Crystal record: ZrCuInBi (P4/nmm)

The starting structure is that of ZrCuSi2 (P4/nmm), with Si replaced by equal parts of In and Bi in one ordered arrangement.

How was it computed?
GPAW relaxed the cell in PBE, with GPAW's PBE PAW data sets, plane waves to 550 eV, Gaussian smearing of 0.1 eV. A copy was also relaxed with the machine-learned potential PET-OMat-S.

Computing times, on virtual CPUs of a shared server
Method | k-points | One run
PBE (GPAW) | 8×8×4 | 2.2 min on 4 CPUs
PET-OMat-S | n/a | under 1 s on 1 CPU
One run is the wall time to compute the 8-atom cell from scratch, at fixed geometry with those k-points, plus any analysis of its bands, orbitals and charges, which differs between methods.

The density of states is a broadened average over interpolated bands, and can be 20% or more from the value at the Fermi level itself.

Where are the atoms?
The crystal is tetragonal (P4/nmm). Its primitive cell in extended XYZ format, in Å:
8
Lattice="4.1679 0 0 0 4.1679 0 0 0 9.8299" pbc="T T T"
Cu 0 0 0
Cu 2.084 2.084 0
Zr 2.084 0 2.508
Zr 0 2.084 7.322
In 2.084 2.084 4.915
In 0 0 4.915
Bi 0 2.084 1.847
Bi 2.084 0 7.982

What does the calculation predict?
Method | Formation energy (eV/atom) | Volume per atom (Å³) | Bulk modulus (GPa) | Density of states at E_F (states/eV per atom)
PBE | −0.133 | 21.34 | n/a | 0.44
PET-OMat-S | −0.111 | 21.29 | 87 | n/a

It has no band gap in PBE.

What is known of its stability?
At 0 K, PET-OMat-S finds no imaginary vibration in a supercell of 32 atoms.